Monoclinic CrAsPO7 from first principles

The starting structure is that of VP2O7 (P21), with V replaced by Cr, and the P on one of its sites replaced by As.

VASP relaxed the atoms and the lattice in PBE+U, with PBE PAW potentials (O, P, Cr_pv, As), a 520 eV cutoff, Gaussian smearing of 0.05 eV, U = 3.7 eV on Cr d and 5×3×3 k-points along the computed cell's own vectors. r2SCAN was run once at that geometry, with no U, from the same starting spins. Its potential for Cr has the 3p shell in the core. The spins are collinear and spin–orbit coupling is left out, so no moment has an orbital part. An atom's moment is the part within a sphere round it, so the atoms' moments needn't add up to the cell's. In a test, such moments on V to Ni lay typically 0.2 to 0.4 μB from measured ordered moments. In a test, a search of spin orders like the one below ended with antiparallel spins for three in four known antiferromagnets, and with parallel ones for seven in eight ferromagnets.

Computing times, on virtual CPUs of a shared server
Method | k-points | Work | Runs | Total CPU time
PBE+U (VASP) | 5×3×3 | 1 cell of 20 atoms, relaxed | 7 | 78 min
r2SCAN (VASP) | 5×3×3 | 1 cell of 20 atoms, fixed geometry | 1 | 25 min
A total includes any relaxation, mostly from another method's geometry, and further runs for band edges, spin states, other properties or references, whose cells and meshes can differ.

The PBE+U formation energy is against the pure elements, each relaxed by the same method but with no U on Cr. It includes the fitted corrections of Wang et al. (2021) that the Materials Project uses: −0.687 eV for each O and −1.999 eV for each Cr. In a test on known compounds, such values lay typically 0.05 eV per atom from measured enthalpies, and over 0.18 in one case of ten. It doesn't show whether the crystal is stable against other compounds.

The crystal is monoclinic (P21). Its 20-atom cell in JSON:
{"lattice_angstrom": [[4.8833, 0.0, 0.0409], [0.0, 8.161, 0.0], [-1.8807, 0.0, 6.8608]], "species": ["O", "O", "O", "O", "O", "O", "O", "O", "O", "O", "O", "O", "O", "O", "P", "P", "Cr", "Cr", "As", "As"], "fractional": [[0.5705, 0.8315, 0.3662], [0.8887, 0.842, 0.0985], [0.4488, 0.0673, 0.0866], [0.4451, 0.377, 0.2782], [0.9648, 0.1838, 0.1993], [0.5549, 0.877, 0.7218], [0.1276, 0.9381, 0.461], [0.4295, 0.3315, 0.6338], [0.0352, 0.6838, 0.8007], [0.3016, 0.6391, 0.5189], [0.1113, 0.342, 0.9015], [0.6984, 0.1391, 0.4811], [0.5512, 0.5673, 0.9134], [0.8724, 0.4381, 0.539], [0.3781, 0.8195, 0.5081], [0.6219, 0.3195, 0.4919], [0.7791, 0.9984, 0.2782], [0.2209, 0.4984, 0.7218], [0.2418, 0.2347, 0.1065], [0.7582, 0.7347, 0.8935]]}

Spin moments in μB, in the same order of atoms:
PBE+U: −0.06 0.00 −0.05 0.00 −0.04 0.00 −0.04 −0.06 −0.04 −0.01 0.00 −0.01 −0.05 −0.04 0.01 0.01 2.16 2.16 0.02 0.02
r2SCAN: −0.05 0.01 −0.05 0.00 −0.03 0.00 −0.04 −0.05 −0.03 0.00 0.01 0.00 −0.05 −0.04 0.01 0.01 2.10 2.10 0.02 0.02

Net spin moment of the 20-atom cell: PBE+U gives 4.00 μB, r2SCAN gives 3.97 μB
Formation energy: PBE+U gives −2.083 eV/atom
Volume: PBE+U gives 13.70 Å³ per atom

In PBE+U the state given has parallel spins, and a gap at the computed k-points. Its spins started with sizes of 4 μB on Cr. The crystal was first relaxed from a start with parallel spins, and one other pattern of signs was then tried at that geometry. The first state is the one given. The other had antiparallel spins that cancel, and lay 5 meV per atom of Cr above it. So small a difference leaves the true order open. The relaxation kept the symmetry of the atoms and their starting spins. Any distortions of under 0.02 Å were then averaged out.